Relaxed structures: GeO2

Shear strain was applied to GeO2 between [100] and [001]. The strain is the decrease of the right angle between them, in hundredths of a radian. Only the atoms relaxed in the strained cells.

GeO2 (P42/mnm), +2.25% shear strain between [100] and [001], relaxed in PBEsol (VASP):
{"group": "P2_1/c", "cell": {"a": 2.886, "b": 4.425, "c": 5.229, "beta": 122.2}, "sites": [["Ge", "2a", 0, 0, 0], ["O", "4e", 0.3081, 0.6941, 0.3064]]}

GeO2 (P42/mnm), +4.5% shear strain between [100] and [001], relaxed in PBEsol (VASP):
{"group": "P2_1/c", "cell": {"a": 2.886, "b": 4.425, "c": 5.174, "beta": 121.29}, "sites": [["Ge", "2a", 0, 0, 0], ["O", "4e", 0.3082, 0.6927, 0.3048]]}

GeO2 (P42/mnm), +6.75% shear strain between [100] and [001], relaxed in PBEsol (VASP):
{"group": "P2_1/c", "cell": {"a": 2.887, "b": 4.425, "c": 5.12, "beta": 120.37}, "sites": [["Ge", "2a", 0, 0, 0], ["O", "4e", 0.3082, 0.6911, 0.303]]}
